Relaxed structures: In8P5Sb3

One point defect at a time was put into In8P5Sb3: Sb-on-In antisite (site 6 of 8); P-on-Sb antisite (site 2 of 3); O interstitial. The perfect cell has 32 atoms. Its lattice was held, and the atoms relaxed.

In8P5Sb3 (Pm), relaxed in r2SCAN:
{"group": "Pm", "cell": {"a": 8.724, "b": 4.343, "c": 12.301, "beta": 90.16}, "sites": [["In", "1a", 0.0178, 0, 0.9859], ["In", "1a", 0.4886, 0, 0.0064], ["In", "1a", 0.5105, 0, 0.5114], ["In", "1a", 0.985, 0, 0.5068], ["In", "1b", 0.2534, 0.5, 0.7471], ["In", "1b", 0.2653, 0.5, 0.2446], ["In", "1b", 0.7337, 0.5, 0.2613], ["In", "1b", 0.7488, 0.5, 0.7336], ["P", "1a", 0.259, 0, 0.8681], ["P", "1a", 0.7428, 0, 0.3821], ["P", "1b", 0.0004, 0.5, 0.6248], ["P", "1b", 0.4992, 0.5, 0.625], ["P", "1b", 0.5017, 0.5, 0.1251], ["Sb", "1a", 0.2516, 0, 0.3817], ["Sb", "1a", 0.7456, 0, 0.8707], ["Sb", "1b", 0.9968, 0.5, 0.1254]]}

In8P5Sb3 (Pm), relaxed in PBEsol:
{"group": "Pm", "cell": {"a": 8.682, "b": 4.32, "c": 12.226, "beta": 90.2}, "sites": [["In", "1a", 0.0185, 0, 0.9857], ["In", "1a", 0.4886, 0, 0.0065], ["In", "1a", 0.5105, 0, 0.5114], ["In", "1a", 0.9845, 0, 0.5069], ["In", "1b", 0.2534, 0.5, 0.747], ["In", "1b", 0.2655, 0.5, 0.2444], ["In", "1b", 0.7334, 0.5, 0.2615], ["In", "1b", 0.7489, 0.5, 0.7334], ["P", "1a", 0.2595, 0, 0.8679], ["P", "1a", 0.7426, 0, 0.382], ["P", "1b", 0.0006, 0.5, 0.6248], ["P", "1b", 0.499, 0.5, 0.625], ["P", "1b", 0.502, 0.5, 0.125], ["Sb", "1a", 0.2511, 0, 0.3819], ["Sb", "1a", 0.7457, 0, 0.871], ["Sb", "1b", 0.9963, 0.5, 0.1255]]}

In8P5Sb3 (Pm), relaxed in r2SCAN+rVV10:
{"group": "Pm", "cell": {"a": 8.689, "b": 4.324, "c": 12.245, "beta": 90.18}, "sites": [["In", "1a", 0.0181, 0, 0.9857], ["In", "1a", 0.4886, 0, 0.0065], ["In", "1a", 0.5105, 0, 0.5115], ["In", "1a", 0.9848, 0, 0.5068], ["In", "1b", 0.2534, 0.5, 0.747], ["In", "1b", 0.2653, 0.5, 0.2445], ["In", "1b", 0.7335, 0.5, 0.2614], ["In", "1b", 0.7489, 0.5, 0.7335], ["P", "1a", 0.2594, 0, 0.8679], ["P", "1a", 0.7428, 0, 0.3821], ["P", "1b", 0.0007, 0.5, 0.6248], ["P", "1b", 0.499, 0.5, 0.625], ["P", "1b", 0.502, 0.5, 0.125], ["Sb", "1a", 0.2514, 0, 0.3818], ["Sb", "1a", 0.7454, 0, 0.8709], ["Sb", "1b", 0.9963, 0.5, 0.1255]]}

A neutral Sb-on-In antisite (site 6 of 8) in In8P5Sb3 (Pm), 32-atom cell, relaxed in r2SCAN:
32
Lattice="0 -8.6855 0 8.7244 0 0.0123 0.0175 4.3427 12.3005" pbc="T T T"
In 4.528 -4.343 0.049
In 4.431 0 0.133
Sb 0.064 -6.508 1.519
P 4.439 -6.487 1.527
Sb 0.064 -2.178 1.519
P 4.439 -2.198 1.527
In 6.488 -6.522 3.046
In 6.488 -2.164 3.046
In 2.406 -6.483 3.134
In 2.406 -2.202 3.134
P 2.486 0 4.461
P 2.206 -4.343 4.674
Sb 6.481 -4.343 4.716
Sb 6.685 0 4.803
In 0.085 -4.343 6.219
In 4.208 -4.343 6.288
In 4.311 0 6.27
Sb 0.347 0 6.387
P 4.291 -2.17 7.681
P 4.291 2.17 7.681
P 8.598 -2.272 7.781
P 8.598 2.272 7.781
In 2.123 -2.18 9.046
In 2.123 2.18 9.046
In 6.405 -2.214 9.226
In 6.405 2.214 9.226
P 6.486 0 10.636
Sb 2.215 -4.343 10.738
P 6.407 -4.343 10.74
Sb 2.244 0 10.719
In 8.549 -4.343 12.136
In 8.575 0 12.115

A neutral Sb-on-In antisite (site 6 of 8) in In8P5Sb3 (Pm), 32-atom cell, relaxed in PBEsol:
32
Lattice="0 -8.6397 0 8.6819 0 0.0148 0.0209 4.3199 12.2264" pbc="T T T"
In 4.504 -4.32 0.052
In 4.407 0 0.132
Sb 0.068 -6.476 1.513
P 4.406 -6.456 1.52
Sb 0.068 -2.163 1.513
P 4.406 -2.184 1.52
In 6.45 -6.485 3.021
In 6.45 -2.155 3.021
In 2.39 -6.448 3.128
In 2.39 -2.192 3.128
P 2.453 0 4.47
P 2.204 -4.32 4.648
Sb 6.455 -4.32 4.69
Sb 6.63 0 4.76
In 0.096 -4.32 6.175
In 4.194 -4.32 6.257
Sb 0.335 0 6.325
In 4.292 0 6.252
P 4.284 -2.161 7.642
P 4.284 2.161 7.642
P 8.571 -2.26 7.725
P 8.571 2.26 7.725
In 2.12 -2.166 8.986
In 2.12 2.166 8.986
In 6.389 -2.2 9.171
In 6.389 2.2 9.171
P 6.459 0 10.575
Sb 2.204 -4.32 10.672
P 6.377 -4.32 10.672
Sb 2.237 0 10.658
In 8.535 0 12.048
In 8.504 -4.32 12.062

A neutral Sb-on-In antisite (site 6 of 8) in In8P5Sb3 (Pm), 32-atom cell, relaxed in r2SCAN+rVV10:
32
Lattice="0 -8.6475 0 8.689 0 0.0136 0.0192 4.3238 12.2448" pbc="T T T"
In 4.518 -4.324 0.051
In 4.409 0 0.142
Sb 0.066 -6.479 1.509
P 4.426 -6.458 1.524
Sb 0.066 -2.169 1.509
P 4.426 -2.19 1.524
In 6.468 -6.5 3.039
In 6.468 -2.147 3.039
In 2.396 -6.45 3.115
In 2.396 -2.197 3.115
P 2.487 0 4.43
P 2.192 -4.324 4.65
Sb 6.45 -4.324 4.696
Sb 6.686 0 4.798
In 0.081 -4.324 6.188
In 4.303 0 6.237
In 4.185 -4.324 6.26
Sb 0.377 0 6.374
P 4.268 -2.16 7.643
P 4.268 2.16 7.643
P 8.556 -2.265 7.749
P 8.556 2.265 7.749
In 2.108 -2.17 9.006
In 2.108 2.17 9.006
In 6.369 -2.207 9.182
In 6.369 2.207 9.182
P 6.459 0 10.579
Sb 2.208 -4.324 10.694
P 6.372 -4.324 10.692
Sb 2.241 0 10.676
In 8.51 -4.324 12.076
In 8.538 0 12.055

A neutral P-on-Sb antisite (site 2 of 3) in In8P5Sb3 (Pm), 32-atom cell, relaxed in r2SCAN:
32
Lattice="0 -8.6855 0 8.7244 0 0.0123 0.0175 4.3427 12.3005" pbc="T T T"
In 4.447 0 0.084
Sb 0.04 -6.472 1.508
P 4.319 -6.481 1.504
Sb 0.04 -2.214 1.508
P 4.319 -2.205 1.504
In 6.401 -6.444 2.98
In 6.401 -2.241 2.98
In 2.32 -6.514 3.213
In 2.32 -2.172 3.213
Sb 6.538 0 4.616
P 2.249 -4.343 4.716
P 2.25 0 4.698
Sb 6.529 -4.343 4.783
In 0.12 0 6.215
In 0.173 -4.343 6.298
In 4.304 0 6.271
In 4.239 -4.343 6.363
P 0.036 -2.139 7.727
P 4.358 -2.137 7.735
P 0.036 2.139 7.727
P 4.358 2.137 7.735
In 2.212 -2.04 9.146
In 2.212 2.04 9.146
In 6.533 -2.159 9.201
In 6.533 2.159 9.201
Sb 2.222 -4.343 10.704
P 6.477 -4.343 10.687
P 2.248 0 10.691
P 6.512 0 10.693
In 0.032 0 12.007
In 8.577 -4.343 12.156
In 4.359 0 12.258

A neutral P-on-Sb antisite (site 2 of 3) in In8P5Sb3 (Pm), 32-atom cell, relaxed in PBEsol:
32
Lattice="0 -8.6397 0 8.6819 0 0.0148 0.0209 4.3199 12.2264" pbc="T T T"
In 4.425 0 0.086
Sb 0.044 -6.434 1.501
P 4.295 -6.446 1.494
Sb 0.044 -2.206 1.501
P 4.295 -2.194 1.494
In 6.369 -6.404 2.96
In 6.369 -2.236 2.96
In 2.312 -6.48 3.197
In 2.312 -2.159 3.197
Sb 6.512 0 4.582
P 2.241 -4.32 4.687
P 2.243 0 4.672
Sb 6.501 -4.32 4.764
In 0.121 0 6.177
In 4.29 0 6.232
In 0.18 -4.32 6.262
In 4.217 -4.32 6.329
P 0.037 -2.127 7.681
P 4.341 -2.126 7.69
P 0.037 2.127 7.681
P 4.341 2.126 7.69
In 6.504 -2.149 9.147
In 2.203 -2.028 9.09
In 2.203 2.028 9.09
In 6.504 2.149 9.147
Sb 2.211 -4.32 10.642
P 6.444 -4.32 10.624
P 2.241 0 10.628
P 6.481 0 10.63
In 0.034 0 11.928
In 8.532 -4.32 12.088
In 4.339 0 12.185

A neutral P-on-Sb antisite (site 2 of 3) in In8P5Sb3 (Pm), 32-atom cell, relaxed in r2SCAN+rVV10:
32
Lattice="0 -8.6475 0 8.689 0 0.0136 0.0192 4.3238 12.2448" pbc="T T T"
In 4.429 0 0.087
P 4.299 -6.451 1.496
Sb 0.043 -6.441 1.503
Sb 0.043 -2.206 1.503
P 4.299 -2.197 1.496
In 6.375 -6.41 2.965
In 6.375 -2.237 2.965
In 2.312 -6.485 3.2
In 2.312 -2.162 3.2
Sb 6.514 0 4.59
P 2.241 -4.324 4.694
P 2.243 0 4.676
Sb 6.505 -4.324 4.769
In 0.119 0 6.184
In 4.291 0 6.241
In 0.177 -4.324 6.271
In 4.221 -4.324 6.339
P 0.036 -2.128 7.693
P 4.343 -2.127 7.701
P 0.036 2.128 7.693
P 4.343 2.127 7.701
In 2.203 -2.031 9.104
In 2.203 2.031 9.104
In 6.508 -2.15 9.16
In 6.508 2.15 9.16
P 6.448 -4.324 10.638
P 2.242 0 10.644
P 6.485 0 10.646
Sb 2.215 -4.324 10.658
In 0.033 0 11.948
In 8.54 -4.324 12.103
In 4.342 0 12.202

A neutral O interstitial in In8P5Sb3 (Pm), 32-atom cell, relaxed in r2SCAN:
33
Lattice="0 -8.6855 0 8.7244 0 0.0123 0.0175 4.3427 12.3005" pbc="T T T"
P 4.491 -6.519 1.291
P 4.393 -2.176 1.511
Sb 8.472 -6.52 1.583
Sb 0.025 -2.177 1.557
O 2.972 -6.518 1.72
In 6.41 -2.176 3.036
In 6.204 -6.519 3.134
In 2.34 -2.177 3.167
In 1.826 -6.519 3.472
P 2.224 -4.298 4.745
P 2.224 -0.056 4.744
Sb 6.514 -4.325 4.756
Sb 6.514 -0.027 4.756
In 0.135 -4.308 6.271
In 4.256 -4.347 6.34
In 0.135 -0.045 6.27
In 4.256 -0.006 6.34
P 0.068 2.166 7.647
P 0.018 -2.177 7.736
P 4.369 -2.177 7.73
P 4.375 2.166 7.722
In 2.213 -2.177 9.084
In 2.205 2.166 9.083
In 6.602 2.166 9.105
In 6.542 -2.177 9.196
P 6.611 -4.388 10.597
P 6.611 0.035 10.597
Sb 2.301 -4.343 10.768
Sb 2.301 -0.01 10.768
In 8.644 -4.343 12.163
In 8.644 -0.012 12.164
In 4.663 0.054 12.28
In 4.663 4.28 12.28

A neutral O interstitial in In8P5Sb3 (Pm), 32-atom cell, relaxed in PBEsol:
33
Lattice="0 -8.6397 0 8.6819 0 0.0148 0.0209 4.3199 12.2264" pbc="T T T"
P 4.443 -6.485 1.276
Sb 0.032 -2.165 1.549
P 4.374 -2.165 1.499
Sb 8.395 -6.485 1.586
O 2.905 -6.484 1.664
In 6.381 -2.165 3.016
In 6.129 -6.485 3.132
In 2.337 -2.165 3.149
In 1.801 -6.485 3.452
P 2.225 -4.275 4.713
Sb 6.493 -4.3 4.735
P 2.225 -0.056 4.713
Sb 6.493 -0.03 4.735
In 0.15 -4.286 6.233
In 0.15 -0.044 6.233
In 4.241 -4.325 6.308
In 4.241 -0.006 6.308
P 0.076 2.155 7.6
P 0.021 -2.165 7.689
P 4.352 -2.165 7.687
P 4.357 2.155 7.682
In 2.203 -2.165 9.029
In 2.197 2.155 9.037
In 6.576 2.155 9.045
In 6.513 -2.165 9.141
P 6.59 -4.366 10.529
P 6.59 0.036 10.529
Sb 2.302 -4.317 10.714
Sb 2.302 -0.013 10.714
In 8.607 -4.315 12.094
In 8.607 -0.016 12.094
In 4.66 0.056 12.208
In 4.66 4.254 12.208

A neutral O interstitial in In8P5Sb3 (Pm), 32-atom cell, relaxed in r2SCAN+rVV10:
33
Lattice="0 -8.6475 0 8.689 0 0.0136 0.0192 4.3238 12.2448" pbc="T T T"
P 4.449 -6.491 1.283
P 4.383 -2.167 1.503
Sb 8.388 -6.49 1.587
Sb 0.032 -2.167 1.551
O 2.916 -6.491 1.665
In 6.391 -2.167 3.026
In 6.128 -6.491 3.147
In 2.339 -2.167 3.148
In 1.8 -6.491 3.436
P 2.229 -4.283 4.709
Sb 6.497 -4.303 4.746
P 2.229 -0.051 4.71
Sb 6.497 -0.031 4.746
In 0.153 -4.29 6.238
In 0.153 -0.044 6.238
In 4.242 -4.328 6.316
In 4.242 -0.006 6.316
P 0.079 2.157 7.61
P 0.022 -2.167 7.698
P 4.351 -2.167 7.7
P 4.358 2.157 7.693
In 2.203 -2.167 9.048
In 2.198 2.157 9.058
In 6.581 2.157 9.056
In 6.517 -2.167 9.153
P 6.593 -4.371 10.544
P 6.593 0.036 10.544
Sb 2.3 -4.32 10.733
Sb 2.3 -0.015 10.732
In 8.612 -4.317 12.115
In 8.612 -0.016 12.115
In 4.66 0.054 12.228
In 4.66 4.259 12.227
